Relaxed structures: Li2ZrWO6

Biaxial strain was applied to Li2ZrWO6 in the (0001) plane. Positive strain is tensile. The atoms and the rest of the lattice relaxed, so that the only stress is the imposed one.

Li2ZrWO6 (R3), relaxed in PBE (VASP):
{"group": "R3", "cell": {"a": 5.223, "c": 14.032}, "sites": [["Li", "3a", 0, 0, 0.2162], ["Li", "3a", 0, 0, 0.7244], ["O", "9b", 0.0228, 0.7172, 0.0985], ["O", "9b", 0.0462, 0.3405, 0.6044], ["W", "3a", 0, 0, 0.0057], ["Zr", "3a", 0, 0, 0.5011]]}

Li2ZrWO6 (R3), -1.5% biaxial strain in the (0001) plane, relaxed in PBE (VASP):
{"group": "R3", "cell": {"a": 5.145, "c": 14.168}, "sites": [["Li", "3a", 0, 0, 0.2793], ["Li", "3a", 0, 0, 0.7834], ["O", "9b", 0.0053, 0.3734, 0.7281], ["O", "9b", 0.0456, 0.6843, 0.5682], ["W", "3a", 0, 0, 0.9936], ["Zr", "3a", 0, 0, 0.4985]]}

Li2ZrWO6 (R3), -3% biaxial strain in the (0001) plane, relaxed in PBE (VASP):
{"group": "R3", "cell": {"a": 5.066, "c": 14.31}, "sites": [["Li", "3a", 0, 0, 0.2163], ["Li", "3a", 0, 0, 0.7172], ["O", "9b", 0.0126, 0.7075, 0.0987], ["O", "9b", 0.0343, 0.3368, 0.606], ["W", "3a", 0, 0, 0.007], ["Zr", "3a", 0, 0, 0.5019]]}

Li2ZrWO6 (R3), -4.5% biaxial strain in the (0001) plane, relaxed in PBE (VASP):
{"group": "R3", "cell": {"a": 4.988, "c": 14.458}, "sites": [["Li", "3a", 0, 0, 0.2151], ["Li", "3a", 0, 0, 0.7139], ["O", "9b", 0.0077, 0.7029, 0.099], ["O", "9b", 0.0287, 0.335, 0.6069], ["W", "3a", 0, 0, 0.0075], ["Zr", "3a", 0, 0, 0.5023]]}

Li2ZrWO6 (R3), -4.5% biaxial strain in the (0001) plane, other dimensions held, relaxed in PBE (VASP):
{"group": "R3", "cell": {"a": 4.988, "c": 14.031}, "sites": [["Li", "3a", 0, 0, 0.2142], ["Li", "3a", 0, 0, 0.7144], ["O", "9b", 0.0015, 0.7002, 0.1], ["O", "9b", 0.0252, 0.334, 0.6063], ["W", "3a", 0, 0, 0.0072], ["Zr", "3a", 0, 0, 0.5019]]}
